Relaxed structures: TlPbGeO3F

Hydrostatic pressure was applied to TlPbGeO3F. The atoms and the lattice relaxed at each pressure.

TlPbGeO3F (P-6m2), unstable to distortion according to a learned potential, relaxed in PBEsol (ABINIT):
{"group": "P-6m2", "cell": {"a": 5.801, "c": 4.684}, "sites": [["F", "1c", "1/3", "2/3", 0], ["Ge", "1f", "2/3", "1/3", 0.5], ["O", "3k", 0.3286, 0.1643, 0.5], ["Pb", "1d", "1/3", "2/3", 0.5], ["Tl", "1a", 0, 0, 0]]}

TlPbGeO3F (P-6m2), unstable to distortion according to a learned potential, relaxed in LDA (SIESTA):
{"group": "P-6m2", "cell": {"a": 5.669, "c": 4.642}, "sites": [["F", "1c", "1/3", "2/3", 0], ["Ge", "1f", "2/3", "1/3", 0.5], ["O", "3k", 0.3189, 0.1595, 0.5], ["Pb", "1d", "1/3", "2/3", 0.5], ["Tl", "1a", 0, 0, 0]]}

TlPbGeO3F (P-6m2), at 5 GPa, relaxed in HSE06 (VASP):
{"group": "P-6m2", "cell": {"a": 5.685, "c": 4.615}, "sites": [["F", "1c", "1/3", "2/3", 0], ["Ge", "1f", "2/3", "1/3", 0.5], ["O", "3k", 0.3268, 0.1634, 0.5], ["Pb", "1d", "1/3", "2/3", 0.5], ["Tl", "1a", 0, 0, 0]]}

TlPbGeO3F (P-6m2), at 5 GPa, relaxed in PBEsol (ABINIT):
{"group": "P-6m2", "cell": {"a": 5.611, "c": 4.59}, "sites": [["F", "1c", "1/3", "2/3", 0], ["Ge", "1f", "2/3", "1/3", 0.5], ["O", "3k", 0.3194, 0.1597, 0.5], ["Pb", "1d", "1/3", "2/3", 0.5], ["Tl", "1a", 0, 0, 0]]}

TlPbGeO3F (P-6m2), at 5 GPa, relaxed in r2SCAN (VASP):
{"group": "P-6m2", "cell": {"a": 5.645, "c": 4.61}, "sites": [["F", "1c", "1/3", "2/3", 0], ["Ge", "1f", "2/3", "1/3", 0.5], ["O", "3k", 0.322, 0.161, 0.5], ["Pb", "1d", "1/3", "2/3", 0.5], ["Tl", "1a", 0, 0, 0]]}

TlPbGeO3F (P-6m2), at 5 GPa, relaxed in TM (VASP):
{"group": "P-6m2", "cell": {"a": 5.598, "c": 4.613}, "sites": [["F", "1c", "1/3", "2/3", 0], ["Ge", "1f", "2/3", "1/3", 0.5], ["O", "3k", 0.3178, 0.1589, 0.5], ["Pb", "1d", "1/3", "2/3", 0.5], ["Tl", "1a", 0, 0, 0]]}

TlPbGeO3F (P-6m2), at 5 GPa, relaxed in LDA (SIESTA):
{"group": "P-6m2", "cell": {"a": 5.527, "c": 4.561}, "sites": [["F", "1c", "1/3", "2/3", 0], ["Ge", "1f", "2/3", "1/3", 0.5], ["O", "3k", 0.3122, 0.1561, 0.5], ["Pb", "1d", "1/3", "2/3", 0.5], ["Tl", "1a", 0, 0, 0]]}

TlPbGeO3F (P-6m2), at 10 GPa, relaxed in HSE06 (VASP):
{"group": "P-6m2", "cell": {"a": 5.545, "c": 4.542}, "sites": [["F", "1c", "1/3", "2/3", 0], ["Ge", "1f", "2/3", "1/3", 0.5], ["O", "3k", 0.3201, 0.1601, 0.5], ["Pb", "1d", "1/3", "2/3", 0.5], ["Tl", "1a", 0, 0, 0]]}

TlPbGeO3F (P-6m2), at 10 GPa, relaxed in PBEsol (ABINIT):
{"group": "P-6m2", "cell": {"a": 5.487, "c": 4.518}, "sites": [["F", "1c", "1/3", "2/3", 0], ["Ge", "1f", "2/3", "1/3", 0.5], ["O", "3k", 0.3135, 0.1568, 0.5], ["Pb", "1d", "1/3", "2/3", 0.5], ["Tl", "1a", 0, 0, 0]]}

TlPbGeO3F (P-6m2), at 10 GPa, relaxed in r2SCAN (VASP):
{"group": "P-6m2", "cell": {"a": 5.521, "c": 4.538}, "sites": [["F", "1c", "1/3", "2/3", 0], ["Ge", "1f", "2/3", "1/3", 0.5], ["O", "3k", 0.3163, 0.1581, 0.5], ["Pb", "1d", "1/3", "2/3", 0.5], ["Tl", "1a", 0, 0, 0]]}

TlPbGeO3F (P-6m2), at 10 GPa, relaxed in TM (VASP):
{"group": "P-6m2", "cell": {"a": 5.478, "c": 4.545}, "sites": [["F", "1c", "1/3", "2/3", 0], ["Ge", "1f", "2/3", "1/3", 0.5], ["O", "3k", 0.3119, 0.1559, 0.5], ["Pb", "1d", "1/3", "2/3", 0.5], ["Tl", "1a", 0, 0, 0]]}

TlPbGeO3F (P-6m2), at 10 GPa, relaxed in LDA (SIESTA):
{"group": "P-6m2", "cell": {"a": 5.423, "c": 4.498}, "sites": [["F", "1c", "1/3", "2/3", 0], ["Ge", "1f", "2/3", "1/3", 0.5], ["O", "3k", 0.3075, 0.1538, 0.5], ["Pb", "1d", "1/3", "2/3", 0.5], ["Tl", "1a", 0, 0, 0]]}

TlPbGeO3F (P-6m2), at 15 GPa, relaxed in HSE06 (VASP):
{"group": "P-6m2", "cell": {"a": 5.444, "c": 4.482}, "sites": [["F", "1c", "1/3", "2/3", 0], ["Ge", "1f", "2/3", "1/3", 0.5], ["O", "3k", 0.3154, 0.1577, 0.5], ["Pb", "1d", "1/3", "2/3", 0.5], ["Tl", "1a", 0, 0, 0]]}

TlPbGeO3F (P-6m2), at 15 GPa, relaxed in PBEsol (ABINIT):
{"group": "P-6m2", "cell": {"a": 5.394, "c": 4.46}, "sites": [["F", "1c", "1/3", "2/3", 0], ["Ge", "1f", "2/3", "1/3", 0.5], ["O", "3k", 0.3093, 0.1547, 0.5], ["Pb", "1d", "1/3", "2/3", 0.5], ["Tl", "1a", 0, 0, 0]]}

TlPbGeO3F (P-6m2), at 15 GPa, relaxed in r2SCAN (VASP):
{"group": "P-6m2", "cell": {"a": 5.427, "c": 4.48}, "sites": [["F", "1c", "1/3", "2/3", 0], ["Ge", "1f", "2/3", "1/3", 0.5], ["O", "3k", 0.3121, 0.156, 0.5], ["Pb", "1d", "1/3", "2/3", 0.5], ["Tl", "1a", 0, 0, 0]]}

TlPbGeO3F (P-6m2), at 15 GPa, relaxed in TM (VASP):
{"group": "P-6m2", "cell": {"a": 5.391, "c": 4.486}, "sites": [["F", "1c", "1/3", "2/3", 0], ["Ge", "1f", "2/3", "1/3", 0.5], ["O", "3k", 0.3078, 0.1539, 0.5], ["Pb", "1d", "1/3", "2/3", 0.5], ["Tl", "1a", 0, 0, 0]]}

TlPbGeO3F (P-6m2), at 15 GPa, relaxed in LDA (SIESTA):
{"group": "P-6m2", "cell": {"a": 5.342, "c": 4.444}, "sites": [["F", "1c", "1/3", "2/3", 0], ["Ge", "1f", "2/3", "1/3", 0.5], ["O", "3k", 0.3039, 0.152, 0.5], ["Pb", "1d", "1/3", "2/3", 0.5], ["Tl", "1a", 0, 0, 0]]}
